Relaxed structures: NaFeO2

Films of NaFeO2 with (11-20) faces were cut to different thicknesses. Each has the bulk's composition, and bare surfaces. The in-plane lattice was held at the bulk's, and all atoms relaxed.

NaFeO2 (R-3m), spin-polarized, relaxed in LDA (VASP):
{"group": "R-3m", "cell": {"a": 2.865, "c": 15.248}, "sites": [["Fe", "3b", 0, 0, 0.5], ["Na", "3a", 0, 0, 0], ["O", "6c", 0, 0, 0.2309]]}

The (11-20) surface of NaFeO2 (R-3m), 4.3 Å film, spin-polarized, relaxed in LDA (VASP):
12
Lattice="5.344 -0.0032 0 -1.5329 4.7191 0 0 0 15.8546" pbc="T T F"
Na -0.766 2.36 6.205
O 1.316 1.162 6.539
O 2.495 3.554 6.539
Fe 2.672 -0.002 6.76
Na 0 0 7.927
O 3.512 1.317 7.927
Fe 1.906 2.358 7.927
O 0.299 3.399 7.927
Fe 2.672 -0.002 9.094
O 1.316 1.162 9.316
O 2.495 3.554 9.316
Na -0.766 2.36 9.649

The (11-20) surface of NaFeO2 (R-3m), 5.7 Å film, spin-polarized, relaxed in LDA (VASP):
16
Lattice="5.344 -0.0032 0 -1.5329 4.7191 0 0 0 17.2819" pbc="T T F"
Na -0.766 2.36 6.24
O 1.327 1.176 6.526
O 2.485 3.54 6.526
Fe 2.672 -0.002 6.833
Na 0 0 7.817
Fe 1.906 2.358 7.91
O 3.432 1.237 7.997
O 0.379 3.479 7.997
O 1.146 1.12 9.285
O 2.666 3.596 9.285
Fe 2.672 -0.002 9.372
Na -0.766 2.36 9.465
Fe 1.906 2.358 10.449
O 3.251 1.18 10.756
O 0.56 3.536 10.756
Na 0 0 11.042

The (11-20) surface of NaFeO2 (R-3m), 7.1 Å film, spin-polarized, relaxed in LDA (VASP) (doubtful):
20
Lattice="5.344 -0.0032 0 -1.5329 4.7191 0 0 0 18.7092" pbc="T T F"
Na -0.766 2.36 6.21
O 1.294 1.16 6.54
O 2.517 3.556 6.54
Fe 2.672 -0.002 6.797
Na 0 0 7.901
Fe 1.906 2.358 7.878
O 3.436 1.217 7.973
O 0.375 3.499 7.973
Fe 2.672 -0.002 9.355
O 1.274 1.257 9.355
Na -0.766 2.36 9.355
O 2.537 3.458 9.355
O 3.436 1.217 10.736
O 0.375 3.499 10.736
Na 0 0 10.808
Fe 1.906 2.358 10.831
Fe 2.672 -0.002 11.913
O 1.294 1.16 12.169
O 2.517 3.556 12.169
Na -0.766 2.36 12.499

The (11-20) surface of NaFeO2 (R-3m), 8.6 Å film, spin-polarized, relaxed in LDA (VASP):
24
Lattice="5.344 -0.0032 0 -1.5329 4.7191 0 0 0 20.1364" pbc="T T F"
Na -0.766 2.36 6.223
O 1.307 1.163 6.557
O 2.504 3.553 6.557
Fe 2.672 -0.002 6.854
Na 0 0 7.885
Fe 1.906 2.358 7.896
O 3.461 1.241 7.98
O 0.35 3.475 7.98
Fe 2.672 -0.002 9.314
O 1.268 1.272 9.36
Na -0.766 2.36 9.438
O 2.543 3.444 9.36
Na 0 0 10.698
O 3.309 1.085 10.776
Fe 1.906 2.358 10.822
O 0.502 3.631 10.776
Fe 2.672 -0.002 12.241
O 1.117 1.116 12.157
O 2.694 3.6 12.157
Na -0.766 2.36 12.252
Fe 1.906 2.358 13.283
O 3.271 1.193 13.58
O 0.54 3.523 13.58
Na 0 0 13.914
